Monoclinic HfMo3N4 from first principles

The starting structure is that of MoN (P6_3/mmc), with 1/4 of the Mo replaced by Hf in one ordered arrangement.

The geometry is from PBE (VASP, 520 eV cutoff) under symmetry constraints. Values from the machine-learned potential MACE-MPA-0 follow a separate relaxation.

Computing times, on virtual CPUs of a shared server
Method | k-points | One run
PBE (VASP) | 8×13×7 | 2.3 min on 6 CPUs
LAK (VASP) | 8×13×7 | 5.7 min on 6 CPUs
MACE-MPA-0 | n/a | under 1 s on 1 CPU
One run is the wall time to compute the 8-atom cell from scratch, at fixed geometry with those k-points, plus any analysis of its bands, orbitals and charges, which differs between methods.

A machine-learned potential finds that this structure, once disturbed, distorts and gains at least 9 meV per atom. The density of states is a broadened average over interpolated bands, and can be 20% or more from the value at the Fermi level itself.

Property | Method and value
Formation energy (eV/atom) | PBE gives −0.672, MACE-MPA-0 gives −0.587
Volume per atom (Å³) | PBE gives 10.52, MACE-MPA-0 gives 10.59
Bulk modulus (GPa) | MACE-MPA-0 gives 346
Density of states at E_F (states/eV per atom) | PBE gives 0.45

It has no band gap in PBE, and the states at the Fermi level are mainly Mo d.

At 0 K, MACE-MPA-0 finds it unstable, with imaginary vibration at the zone centre (down to 92i cm⁻¹).

data_HfMo3N4
_symmetry_space_group_name_H-M 'P2/m'
_symmetry_Int_Tables_number 10
_cell_length_a 5.002
_cell_length_b 2.927
_cell_length_c 5.747
_cell_angle_alpha 90
_cell_angle_beta 90.2
_cell_angle_gamma 90
loop_
_atom_site_label
_atom_site_fract_x
_atom_site_fract_y
_atom_site_fract_z
N1 0.1615 0.5 0.2533
N2 0.6676 0 0.2551
Mo1 0 0 0
Mo2 0 0 0.5
Mo3 0.5 0.5 0.5
Hf1 0.5 0.5 0